Relaxed structures: CoPtPdZn

Biaxial strain was applied to CoPtPdZn in the (100) plane. Positive strain is tensile. Indices refer to the conventional cell of the ordered crystal (Pmm2). The atoms and the rest of the lattice relaxed, so that the only stress is the imposed one.

CoPtPdZn (Pmm2), -2% biaxial strain in the (100) plane, spin-polarized, relaxed in PBE:
{"group": "Pmm2", "cell": {"a": 2.837, "b": 3.546, "c": 5.461}, "sites": [["Co", "1a", 0, 0, 0.4943], ["Pd", "1d", 0.5, 0.5, 0.7499], ["Pt", "1d", 0.5, 0.5, 0.2586], ["Zn", "1a", 0, 0, 0.9971]]}

CoPtPdZn (Pmm2), -1% biaxial strain in the (100) plane, spin-polarized, relaxed in PBE:
{"group": "Pmm2", "cell": {"a": 2.809, "b": 3.582, "c": 5.517}, "sites": [["Co", "1a", 0, 0, 0.4937], ["Pd", "1d", 0.5, 0.5, 0.7497], ["Pt", "1d", 0.5, 0.5, 0.2593], ["Zn", "1a", 0, 0, 0.9974]]}

CoPtPdZn (Pmm2), +1% biaxial strain in the (100) plane, spin-polarized, relaxed in PBE:
{"group": "Pmm2", "cell": {"a": 2.765, "b": 3.654, "c": 5.628}, "sites": [["Co", "1a", 0, 0, 0.4919], ["Pd", "1d", 0.5, 0.5, 0.7493], ["Pt", "1d", 0.5, 0.5, 0.2608], ["Zn", "1a", 0, 0, 0.9981]]}

CoPtPdZn (Pmm2), +2% biaxial strain in the (100) plane, spin-polarized, relaxed in PBE:
{"group": "Pmm2", "cell": {"a": 2.748, "b": 3.69, "c": 5.684}, "sites": [["Co", "1a", 0, 0, 0.4908], ["Pd", "1d", 0.5, 0.5, 0.749], ["Pt", "1d", 0.5, 0.5, 0.2617], ["Zn", "1a", 0, 0, 0.9985]]}

CoPtPdZn (Pmm2), +2% biaxial strain in the (100) plane, other dimensions held, spin-polarized, relaxed in PBE:
{"group": "Pmm2", "cell": {"a": 2.785, "b": 3.69, "c": 5.684}, "sites": [["Co", "1a", 0, 0, 0.4904], ["Pd", "1d", 0.5, 0.5, 0.7492], ["Pt", "1d", 0.5, 0.5, 0.2617], ["Zn", "1a", 0, 0, 0.9986]]}
